Relaxed structures: Ti2RhC

Films of Ti2RhC with (11-20) faces were cut to different thicknesses. Each has the bulk's composition, and bare surfaces. Indices refer to the conventional cell of the ordered crystal (R-3m). The in-plane lattice was held at the bulk's, and all atoms relaxed.

The (11-20) surface of Ti2RhC (R-3m), 4.4 Å film, relaxed in r2SCAN:
12
Lattice="6.7657 -0.017 0 -1.3096 5.0122 0 0 0 15.9592" pbc="T T F"
C 3.383 -0.009 6.471
Ti 1.772 1.214 6.585
Ti 3.684 3.781 6.585
Rh -0.655 2.506 6.681
Rh 0 0 7.98
Ti 4.328 1.135 7.98
C 2.728 2.498 7.98
Ti 1.128 3.86 7.98
Rh -0.655 2.506 9.278
Ti 1.772 1.214 9.374
Ti 3.684 3.781 9.374
C 3.383 -0.009 9.488

The (11-20) surface of Ti2RhC (R-3m), 4.4 Å film, relaxed in PBEsol:
12
Lattice="6.7584 0 0 -1.2957 4.9591 0 0 0 15.9592" pbc="T T F"
C 3.379 0 6.477
Ti 1.772 1.225 6.595
Ti 3.69 3.734 6.595
Rh -0.648 2.48 6.693
Rh 0 0 7.98
Ti 4.32 1.129 7.98
C 2.731 2.48 7.98
Ti 1.142 3.83 7.98
Rh -0.648 2.48 9.266
Ti 1.772 1.225 9.365
Ti 3.69 3.734 9.365
C 3.379 0 9.483

The (11-20) surface of Ti2RhC (R-3m), 5.9 Å film, relaxed in r2SCAN:
16
Lattice="6.7657 -0.017 0 -1.3096 5.0122 0 0 0 17.4389" pbc="T T F"
C 3.383 -0.009 6.47
Ti 1.736 1.193 6.558
Ti 3.72 3.802 6.558
Rh -0.655 2.506 6.832
C 2.728 2.498 7.841
Rh 0 0 7.915
Ti 4.313 1.134 7.949
Ti 1.144 3.861 7.949
Ti 1.798 1.355 9.49
Rh -0.655 2.506 9.524
Ti 3.658 3.64 9.49
C 3.383 -0.009 9.598
Rh 0 0 10.607
Ti 4.375 1.296 10.881
Ti 1.081 3.699 10.881
C 2.728 2.498 10.969

The (11-20) surface of Ti2RhC (R-3m), 5.9 Å film, relaxed in PBEsol:
16
Lattice="6.7584 0 0 -1.2957 4.9591 0 0 0 17.4389" pbc="T T F"
C 3.379 0 6.476
Ti 1.738 1.206 6.573
Ti 3.724 3.753 6.573
Rh -0.648 2.48 6.848
Rh 0 0 7.932
C 2.731 2.48 7.864
Ti 4.306 1.125 7.955
Ti 1.157 3.834 7.955
Ti 1.805 1.355 9.484
Rh -0.648 2.48 9.507
Ti 3.658 3.605 9.484
C 3.379 0 9.575
Rh 0 0 10.591
Ti 4.372 1.273 10.866
Ti 1.09 3.686 10.866
C 2.731 2.48 10.963

The (11-20) surface of Ti2RhC (R-3m), 7.4 Å film, relaxed in r2SCAN:
20
Lattice="6.7657 -0.017 0 -1.3096 5.0122 0 0 0 18.9185" pbc="T T F"
C 3.383 -0.009 6.451
Ti 1.737 1.191 6.561
Ti 3.719 3.805 6.561
Rh -0.655 2.506 6.817
C 2.728 2.498 7.825
Ti 4.32 1.126 7.939
Ti 1.136 3.869 7.939
Rh 0 0 8.009
C 3.383 -0.009 9.459
Ti 1.831 1.37 9.459
Rh -0.655 2.506 9.459
Ti 3.625 3.625 9.459
Rh 0 0 10.909
Ti 4.32 1.126 10.979
Ti 1.136 3.869 10.979
C 2.728 2.498 11.094
Rh -0.655 2.506 12.102
Ti 1.737 1.191 12.357
Ti 3.719 3.805 12.357
C 3.383 -0.009 12.468

The (11-20) surface of Ti2RhC (R-3m), 7.4 Å film, relaxed in PBEsol:
20
Lattice="6.7584 0 0 -1.2957 4.9591 0 0 0 18.9185" pbc="T T F"
C 3.379 0 6.466
Ti 1.734 1.197 6.584
Ti 3.729 3.762 6.584
Rh -0.648 2.48 6.839
Ti 4.313 1.12 7.946
C 2.731 2.48 7.851
Ti 1.149 3.839 7.946
Rh 0 0 8.038
C 3.379 0 9.459
Ti 1.835 1.367 9.459
Rh -0.648 2.48 9.459
Ti 3.627 3.592 9.459
Rh 0 0 10.88
Ti 4.313 1.12 10.973
Ti 1.149 3.839 10.973
C 2.731 2.48 11.068
Rh -0.648 2.48 12.079
Ti 1.734 1.197 12.335
Ti 3.729 3.762 12.335
C 3.379 0 12.452

The (11-20) surface of Ti2RhC (R-3m), 8.9 Å film, relaxed in r2SCAN:
24
Lattice="6.7657 -0.017 0 -1.3096 5.0122 0 0 0 20.3981" pbc="T T F"
C 3.383 -0.009 6.443
Ti 1.725 1.182 6.534
Ti 3.731 3.813 6.534
Rh -0.655 2.506 6.872
C 2.728 2.498 7.801
Ti 4.318 1.13 7.92
Ti 1.138 3.865 7.92
Rh 0 0 7.967
C 3.383 -0.009 9.451
Ti 1.79 1.361 9.457
Ti 3.666 3.634 9.457
Rh -0.655 2.506 9.576
Rh 0 0 10.822
Ti 4.321 1.128 10.941
C 2.728 2.498 10.947
Ti 1.135 3.867 10.941
Rh -0.655 2.506 12.431
Ti 1.793 1.359 12.478
Ti 3.663 3.636 12.478
C 3.383 -0.009 12.597
Rh 0 0 13.526
Ti 4.386 1.307 13.864
Ti 1.07 3.688 13.864
C 2.728 2.498 13.955

The (11-20) surface of Ti2RhC (R-3m), 8.9 Å film, relaxed in PBEsol:
24
Lattice="6.7584 0 0 -1.2957 4.9591 0 0 0 20.3981" pbc="T T F"
C 3.379 0 6.459
Ti 1.727 1.191 6.563
Ti 3.735 3.768 6.563
Rh -0.648 2.48 6.913
C 2.731 2.48 7.838
Ti 4.311 1.122 7.932
Ti 1.151 3.837 7.932
Rh 0 0 8.012
C 3.379 0 9.455
Ti 1.8 1.361 9.456
Ti 3.663 3.598 9.456
Rh -0.648 2.48 9.591
Rh 0 0 10.807
Ti 4.311 1.118 10.942
C 2.731 2.48 10.943
Ti 1.152 3.841 10.942
Rh -0.648 2.48 12.387
Ti 1.799 1.358 12.466
Ti 3.663 3.601 12.466
C 3.379 0 12.561
Rh 0 0 13.485
Ti 4.383 1.288 13.835
Ti 1.079 3.671 13.835
C 2.731 2.48 13.94
